Relaxed structures: BaMg2PtAu

Films of BaMg2PtAu with (100) faces were cut to different thicknesses. Each has the bulk's composition, and bare surfaces. The in-plane lattice was held at the bulk's, and all atoms relaxed.

BaMg2PtAu (I4mm), relaxed in PBEsol:
{"group": "I4mm", "cell": {"a": 4.371, "c": 12.18}, "sites": [["Au", "2a", 0, 0, 0.6165], ["Ba", "2a", 0, 0, 0.9995], ["Mg", "4b", 0, 0.5, 0.2586], ["Pt", "2a", 0, 0, 0.3873]]}

BaMg2PtAu (I4mm), relaxed in r2SCAN+D3(BJ):
{"group": "I4mm", "cell": {"a": 4.372, "c": 12.23}, "sites": [["Au", "2a", 0, 0, 0.618], ["Ba", "2a", 0, 0, 0.0001], ["Mg", "4b", 0, 0.5, 0.2586], ["Pt", "2a", 0, 0, 0.3851]]}

The (100) surface of BaMg2PtAu (I4mm), 4.4 Å film, relaxed in r2SCAN:
10
Lattice="4.4099 0 0 0 12.2876 0 0 0 15.1835" pbc="T T F"
Ba 2.205 5.917 6.161
Mg 0 9.56 6.187
Au 2.205 11.042 6.706
Mg 0 2.623 6.951
Pt 2.205 1.326 7.497
Pt 0 7.47 7.686
Mg 2.205 8.767 8.232
Au 0 4.898 8.478
Mg 2.205 3.417 8.996
Ba 0 12.06 9.023

The (100) surface of BaMg2PtAu (I4mm), 4.4 Å film, relaxed in PBEsol:
10
Lattice="4.3708 0 0 0 12.1807 0 0 0 15.1835" pbc="T T F"
Mg 0 9.471 6.105
Ba 2.185 5.806 6.253
Au 2.185 10.986 6.615
Mg 0 2.631 7.013
Pt 2.185 1.309 7.531
Pt 0 7.4 7.653
Mg 2.185 8.721 8.171
Au 0 4.896 8.568
Ba 0 11.896 8.93
Mg 2.185 3.381 9.079

The (100) surface of BaMg2PtAu (I4mm), 4.4 Å film, relaxed in r2SCAN+D3(BJ):
10
Lattice="4.3715 0 0 0 12.2296 0 0 0 15.1835" pbc="T T F"
Ba 2.186 5.892 6.16
Mg 0 9.499 6.174
Au 2.186 10.988 6.684
Mg 0 2.626 6.925
Pt 2.186 1.319 7.481
Pt 0 7.434 7.703
Mg 2.186 8.741 8.258
Au 0 4.873 8.5
Mg 2.186 3.384 9.01
Ba 0 12.007 9.023

The (100) surface of BaMg2PtAu (I4mm), 6.6 Å film, relaxed in r2SCAN:
15
Lattice="4.4099 0 0 0 12.2876 0 0 0 17.3669" pbc="T T F"
Mg 0 2.803 6.481
Pt 2.205 1.355 6.613
Ba 2.205 6.113 6.62
Mg 0 9.28 6.6
Au 2.205 10.911 6.566
Ba 0 0.063 8.683
Mg 2.205 2.936 8.683
Au 0 4.627 8.683
Pt 0 7.594 8.683
Mg 2.205 9.116 8.683
Ba 2.205 6.113 10.747
Pt 2.205 1.355 10.754
Mg 0 9.28 10.767
Au 2.205 10.911 10.801
Mg 0 2.803 10.886

The (100) surface of BaMg2PtAu (I4mm), 6.6 Å film, relaxed in PBEsol:
15
Lattice="4.3708 0 0 0 12.1807 0 0 0 17.3669" pbc="T T F"
Mg 0 2.786 6.481
Pt 2.185 1.323 6.634
Mg 0 9.193 6.594
Au 2.185 10.819 6.577
Ba 2.185 6.072 6.656
Ba 0 0.068 8.683
Mg 2.185 2.921 8.683
Au 0 4.609 8.683
Pt 0 7.489 8.683
Mg 2.185 9.047 8.683
Pt 2.185 1.323 10.733
Ba 2.185 6.072 10.711
Mg 0 9.193 10.773
Au 2.185 10.819 10.79
Mg 0 2.786 10.886

The (100) surface of BaMg2PtAu (I4mm), 6.6 Å film, relaxed in r2SCAN+D3(BJ):
15
Lattice="4.3715 0 0 0 12.2296 0 0 0 17.3669" pbc="T T F"
Mg 0 2.802 6.478
Pt 2.186 1.347 6.611
Ba 2.186 6.084 6.611
Mg 0 9.227 6.594
Au 2.186 10.856 6.558
Ba 0 0.061 8.683
Mg 2.186 2.922 8.683
Au 0 4.609 8.683
Pt 0 7.554 8.683
Mg 2.186 9.08 8.683
Pt 2.186 1.347 10.756
Ba 2.186 6.084 10.756
Mg 0 9.227 10.773
Au 2.186 10.856 10.809
Mg 0 2.802 10.889

The (100) surface of BaMg2PtAu (I4mm), 8.7 Å film, relaxed in r2SCAN:
20
Lattice="4.4099 0 0 0 12.2876 0 0 0 19.5504" pbc="T T F"
Mg 0 2.76 6.513
Ba 2.205 6.095 6.549
Mg 0 9.349 6.474
Au 2.205 10.946 6.538
Pt 2.205 1.348 6.732
Pt 0 7.587 8.447
Au 0 4.627 8.611
Mg 2.205 9.126 8.591
Ba 0 0.02 8.761
Mg 2.205 2.935 8.779
Ba 2.205 6.164 10.789
Mg 0 9.079 10.772
Au 2.205 10.77 10.94
Mg 0 2.982 10.959
Pt 2.205 1.443 11.103
Pt 0 7.492 12.818
Au 0 4.802 13.013
Mg 2.205 8.903 13.037
Ba 0 12.239 13.002
Mg 2.205 3.205 13.077

The (100) surface of BaMg2PtAu (I4mm), 8.7 Å film, relaxed in PBEsol:
20
Lattice="4.3708 0 0 0 12.1807 0 0 0 19.5504" pbc="T T F"
Mg 0 2.757 6.53
Mg 0 9.252 6.485
Ba 2.185 6.05 6.601
Au 2.185 10.849 6.551
Pt 2.185 1.323 6.757
Pt 0 7.472 8.463
Au 0 4.617 8.636
Mg 2.185 9.048 8.606
Ba 0 0.027 8.742
Mg 2.185 2.922 8.795
Ba 2.185 6.117 10.808
Mg 0 9.012 10.756
Mg 0 2.957 10.944
Au 2.185 10.708 10.915
Pt 2.185 1.382 11.087
Pt 0 7.414 12.793
Ba 0 12.14 12.95
Au 0 4.759 12.999
Mg 2.185 8.847 13.02
Mg 2.185 3.161 13.065

The (100) surface of BaMg2PtAu (I4mm), 8.7 Å film, relaxed in r2SCAN+D3(BJ):
20
Lattice="4.3715 0 0 0 12.2296 0 0 0 19.5504" pbc="T T F"
Mg 0 2.761 6.516
Ba 2.186 6.067 6.54
Mg 0 9.293 6.476
Au 2.186 10.89 6.539
Pt 2.186 1.342 6.734
Pt 0 7.541 8.458
Au 0 4.611 8.618
Mg 2.186 9.088 8.599
Ba 0 0.02 8.763
Mg 2.186 2.922 8.781
Ba 2.186 6.135 10.788
Mg 0 9.037 10.769
Au 2.186 10.726 10.932
Mg 0 2.973 10.951
Pt 2.186 1.426 11.092
Pt 0 7.456 12.817
Au 0 4.775 13.012
Mg 2.186 8.876 13.035
Ba 0 12.182 13.011
Mg 2.186 3.178 13.075
